Computed properties of Hg6SSe4Te (P3m1)

Hg6SSe4Te was modelled from Cd6SSe4Te (P3m1; itself made from CdSe by substitution) by replacing Cd by Hg.

Method
We optimised the atoms and lattice with plane-wave PBE in our DFT code, keeping the symmetry. For comparison we relaxed it with the machine-learned potential MACE-MPA-0.

Computing times, on virtual CPUs of a shared Intel Xeon (Granite Rapids) server
Method | k-points | One run
PBE (our DFT code) | 7×7×1 | 2.4 min on 1 CPU
r2SCAN (GPAW) | 7×7×1 | not given
HSE03 (our DFT code) | 4×4×1 | 4.7 min on 2 CPUs
MACE-MPA-0 | n/a | under 1 s on 1 CPU
One run is the wall time to compute the 12-atom cell from scratch, at fixed geometry with those k-points, plus any analysis of its bands, orbitals and charges, which differs between methods.

The formation energy's elemental references include the S8 molecule.

Structure
The crystal is trigonal (P3m1). Its primitive cell in extended XYZ format, in Å:
12
Lattice="2.2193 3.844 0 -4.4387 0 0 0 0 21.8295" pbc="T T T"
S 0 2.563 2.758
Se -2.219 1.281 6.212
Se 0 2.563 9.824
Se -2.219 1.281 21.08
Se 0 2.563 17.466
Hg -2.219 1.281 3.486
Hg 0 2.563 7.098
Hg -2.219 1.281 10.727
Hg 0 2.563 14.777
Hg -2.219 1.281 18.37
Hg 0 2.563 0.152
Te -2.219 1.281 13.607

Properties
Formation energy (eV/atom): PBE gives −0.178, MACE-MPA-0 gives −0.184
Volume per atom (Å³): PBE gives 31.04, MACE-MPA-0 gives 31.39
Bulk modulus (GPa): PBE gives 41, MACE-MPA-0 gives 39
Highest TO phonon at Γ (cm⁻¹): PBE gives 229, MACE-MPA-0 gives 221

It has no band gap in PBE. The force field Stillinger-Weber disagrees on the highest TO phonon at Γ, giving 331 cm⁻¹.

Stability
At 0 K, PBE finds no imaginary vibration at the zone centre.